Relaxed structures: CuPbO2

Sheets with different numbers of (001) layers were taken from layered CuPbO2, stacked as in the bulk. Indices refer to the conventional cell of the ordered crystal (P4mm). Each sheet stands free in vacuum, and its atoms and in-plane lattice relaxed.

A sheet of CuPbO2 (P4mm), 1 layer, relaxed in rev-vdW-DF2 (VASP):
4
Lattice="3.8558 0 0 0 3.8558 0 0 0 14.6377" pbc="T T F"
Pb 0 0 6.561
O 1.928 0 7.85
O 0 1.928 7.85
Cu 1.928 1.928 8.195

A sheet of CuPbO2 (P4mm), 2 layers, relaxed in rev-vdW-DF2 (VASP):
8
Lattice="3.8655 0 0 0 3.8655 0 0 0 18.5417" pbc="T T F"
Pb 0 0 6.362
O 1.933 0 7.653
O 0 1.933 7.653
Cu 1.933 1.933 7.976
Pb 0 0 10.642
O 1.933 0 11.967
O 0 1.933 11.967
Cu 1.933 1.933 12.308

A sheet of CuPbO2 (P4mm), 4 layers, relaxed in rev-vdW-DF2 (VASP):
16
Lattice="3.8786 0 0 0 3.8786 0 0 0 26.3496" pbc="T T F"
Pb 0 0 6.193
O 1.939 0 7.483
O 0 1.939 7.483
Cu 1.939 1.939 7.79
Pb 0 0 10.335
O 1.939 0 11.687
O 0 1.939 11.687
Cu 1.939 1.939 11.966
Pb 0 0 14.446
O 1.939 0 15.813
O 0 1.939 15.813
Cu 1.939 1.939 16.091
Pb 0 0 18.587
O 1.939 0 19.936
O 0 1.939 19.936
Cu 1.939 1.939 20.274
